Relaxed structures: SnGe9Si2

In SnGe9Si2, every Ge atom was replaced by C or Pb. Each began in the structure of SnGe9Si2, and the atoms and the lattice relaxed within its symmetry.

SnGe9Si2 (P-4m2), relaxed in PBEsol (VASP):
{"group": "P-4m2", "cell": {"a": 4.03, "c": 17.098}, "sites": [["Ge", "1d", 0, 0, 0.5], ["Ge", "2e", 0, 0, 0.177], ["Ge", "2f", 0.5, 0.5, 0.3423], ["Ge", "2g", 0, 0.5, 0.095], ["Ge", "2g", 0, 0.5, 0.7404], ["Si", "2g", 0, 0.5, 0.421], ["Sn", "1b", 0.5, 0.5, 0]]}

SnC9Si2 (P-4m2), relaxed in r2SCAN (VASP):
{"group": "P-4m2", "cell": {"a": 2.852, "c": 12.782}, "sites": [["C", "1d", 0, 0, 0.5], ["C", "2e", 0, 0, 0.1837], ["C", "2f", 0.5, 0.5, 0.3209], ["C", "2g", 0, 0.5, 0.1208], ["C", "2g", 0, 0.5, 0.7467], ["Si", "2g", 0, 0.5, 0.4115], ["Sn", "1b", 0.5, 0.5, 0]]}

SnC9Si2 (P-4m2), relaxed in PBEsol (VASP):
{"group": "P-4m2", "cell": {"a": 2.833, "c": 12.812}, "sites": [["C", "1d", 0, 0, 0.5], ["C", "2e", 0, 0, 0.1832], ["C", "2f", 0.5, 0.5, 0.3188], ["C", "2g", 0, 0.5, 0.1217], ["C", "2g", 0, 0.5, 0.7472], ["Si", "2g", 0, 0.5, 0.4114], ["Sn", "1b", 0.5, 0.5, 0]]}

SnPb9Si2 (P-4m2), unstable to distortion according to a learned potential, relaxed in PBEsol (VASP):
{"group": "P-4m2", "cell": {"a": 4.65, "c": 20.312}, "sites": [["Pb", "1d", 0, 0, 0.5], ["Pb", "2e", 0, 0, 0.177], ["Pb", "2f", 0.5, 0.5, 0.3573], ["Pb", "2g", 0, 0.5, 0.0854], ["Pb", "2g", 0, 0.5, 0.7343], ["Si", "2g", 0, 0.5, 0.4281], ["Sn", "1b", 0.5, 0.5, 0]]}
